Relaxed structures: ZrS2

A second layer was laid on a sheet of ZrS2, in different stackings. The atoms and the in-plane lattice relaxed, and the threefold axis kept the layers from sliding.

A sheet of ZrS2, relaxed in PBE+D3(BJ) (GPAW):
3
Lattice="-3.6424 0 0 1.8212 -3.1544 0 0 0 15.9013" pbc="T T F"
S 0 -2.103 6.492
Zr 0 0 7.951
S -1.821 -1.051 9.409

A sheet of ZrS2, two layers, parallel, S over Zr, relaxed in PBE+D3(BJ) (GPAW):
6
Lattice="-3.6394 0 0 1.8197 -3.1518 0 0 0 21.7994" pbc="T T F"
S 0 0 6.496
Zr -1.82 -1.051 7.955
S 0 -2.101 9.411
S -1.82 -1.051 12.389
Zr 0 -2.101 13.844
S 0 0 15.304

A sheet of ZrS2, two layers, parallel, S over a deeper S, relaxed in PBE+D3(BJ) (GPAW):
6
Lattice="-3.6357 0 0 1.8178 -3.1486 0 0 0 21.7994" pbc="T T F"
S 0 0 6.569
Zr -1.818 -1.05 8.031
S 0 -2.099 9.489
S 0 0 12.31
Zr -1.818 -1.05 13.769
S 0 -2.099 15.23

A sheet of ZrS2, two layers, turned 180°, S over S, relaxed in PBE+D3(BJ) (GPAW):
6
Lattice="-3.6377 0 0 1.8188 -3.1503 0 0 0 22.4994" pbc="T T F"
S 0 0 6.656
Zr -1.819 -1.05 8.117
S 0 -2.1 9.573
S 0 -2.1 12.927
Zr -1.819 -1.05 14.382
S 0 0 15.844

A sheet of ZrS2, two layers, turned 180°, S over a deeper S, relaxed in PBE+D3(BJ) (GPAW):
6
Lattice="-3.638 0 0 1.819 -3.1506 0 0 0 21.7994" pbc="T T F"
S 0 0 6.532
Zr -1.819 -1.05 7.992
S 0 -2.1 9.449
S 0 0 12.351
Zr 0 -2.1 13.807
S -1.819 -1.05 15.267
